Relaxed structures: Pb2AlTaO6

Biaxial strain was applied to Pb2AlTaO6 in the (001) plane. Positive strain is tensile. Indices refer to the conventional cell of the ordered crystal (P4/mmm). The atoms and the rest of the lattice relaxed, so that the only stress is the imposed one.

Pb2AlTaO6 (P4/mmm), -1% biaxial strain in the (001) plane, relaxed in PBE (VASP):
{"group": "P4/mmm", "cell": {"a": 3.947, "c": 7.976}, "sites": [["Al", "1c", 0.5, 0.5, 0], ["O", "2e", 0, 0.5, 0.5], ["O", "2f", 0, 0.5, 0], ["O", "2h", 0.5, 0.5, 0.2475], ["Pb", "2g", 0, 0, 0.2158], ["Ta", "1d", 0.5, 0.5, 0.5]]}

Pb2AlTaO6 (P4/mmm), -1% biaxial strain in the (001) plane, relaxed in r2SCAN (VASP):
{"group": "P4/mmm", "cell": {"a": 3.913, "c": 7.899}, "sites": [["Al", "1c", 0.5, 0.5, 0], ["O", "2e", 0, 0.5, 0.5], ["O", "2f", 0, 0.5, 0], ["O", "2h", 0.5, 0.5, 0.2466], ["Pb", "2g", 0, 0, 0.2158], ["Ta", "1d", 0.5, 0.5, 0.5]]}

Pb2AlTaO6 (P4/mmm), -0.5% biaxial strain in the (001) plane, relaxed in PBE (VASP):
{"group": "P4/mmm", "cell": {"a": 3.967, "c": 7.941}, "sites": [["Al", "1c", 0.5, 0.5, 0], ["O", "2e", 0, 0.5, 0.5], ["O", "2f", 0, 0.5, 0], ["O", "2h", 0.5, 0.5, 0.2471], ["Pb", "2g", 0, 0, 0.2159], ["Ta", "1d", 0.5, 0.5, 0.5]]}

Pb2AlTaO6 (P4/mmm), -0.5% biaxial strain in the (001) plane, relaxed in r2SCAN (VASP):
{"group": "P4/mmm", "cell": {"a": 3.933, "c": 7.866}, "sites": [["Al", "1c", 0.5, 0.5, 0], ["O", "2e", 0, 0.5, 0.5], ["O", "2f", 0, 0.5, 0], ["O", "2h", 0.5, 0.5, 0.2463], ["Pb", "2g", 0, 0, 0.2158], ["Ta", "1d", 0.5, 0.5, 0.5]]}

Pb2AlTaO6 (P4/mmm), +0.5% biaxial strain in the (001) plane, relaxed in PBE (VASP):
{"group": "P4/mmm", "cell": {"a": 4.006, "c": 7.875}, "sites": [["Al", "1c", 0.5, 0.5, 0], ["O", "2e", 0, 0.5, 0.5], ["O", "2f", 0, 0.5, 0], ["O", "2h", 0.5, 0.5, 0.2464], ["Pb", "2g", 0, 0, 0.2162], ["Ta", "1d", 0.5, 0.5, 0.5]]}

Pb2AlTaO6 (P4/mmm), +0.5% biaxial strain in the (001) plane, relaxed in r2SCAN (VASP):
{"group": "P4/mmm", "cell": {"a": 3.972, "c": 7.802}, "sites": [["Al", "1c", 0.5, 0.5, 0], ["O", "2e", 0, 0.5, 0.5], ["O", "2f", 0, 0.5, 0], ["O", "2h", 0.5, 0.5, 0.2457], ["Pb", "2g", 0, 0, 0.2161], ["Ta", "1d", 0.5, 0.5, 0.5]]}

Pb2AlTaO6 (P4/mmm), +1% biaxial strain in the (001) plane, relaxed in PBE (VASP):
{"group": "P4/mmm", "cell": {"a": 4.026, "c": 7.844}, "sites": [["Al", "1c", 0.5, 0.5, 0], ["O", "2e", 0, 0.5, 0.5], ["O", "2f", 0, 0.5, 0], ["O", "2h", 0.5, 0.5, 0.2461], ["Pb", "2g", 0, 0, 0.2163], ["Ta", "1d", 0.5, 0.5, 0.5]]}

Pb2AlTaO6 (P4/mmm), +1% biaxial strain in the (001) plane, relaxed in r2SCAN (VASP):
{"group": "P4/mmm", "cell": {"a": 3.992, "c": 7.773}, "sites": [["Al", "1c", 0.5, 0.5, 0], ["O", "2e", 0, 0.5, 0.5], ["O", "2f", 0, 0.5, 0], ["O", "2h", 0.5, 0.5, 0.2454], ["Pb", "2g", 0, 0, 0.2162], ["Ta", "1d", 0.5, 0.5, 0.5]]}

Pb2AlTaO6 (P4/mmm), +1% biaxial strain in the (001) plane, other dimensions held, relaxed in PBE (VASP):
{"group": "P4/mmm", "cell": {"a": 4.026, "c": 7.907}, "sites": [["Al", "1c", 0.5, 0.5, 0], ["O", "2e", 0, 0.5, 0.5], ["O", "2f", 0, 0.5, 0], ["O", "2h", 0.5, 0.5, 0.2469], ["Pb", "2g", 0, 0, 0.2158], ["Ta", "1d", 0.5, 0.5, 0.5]]}

Pb2AlTaO6 (P4/mmm), +1% biaxial strain in the (001) plane, other dimensions held, relaxed in r2SCAN (VASP):
{"group": "P4/mmm", "cell": {"a": 3.992, "c": 7.833}, "sites": [["Al", "1c", 0.5, 0.5, 0], ["O", "2e", 0, 0.5, 0.5], ["O", "2f", 0, 0.5, 0], ["O", "2h", 0.5, 0.5, 0.2461], ["Pb", "2g", 0, 0, 0.2157], ["Ta", "1d", 0.5, 0.5, 0.5]]}
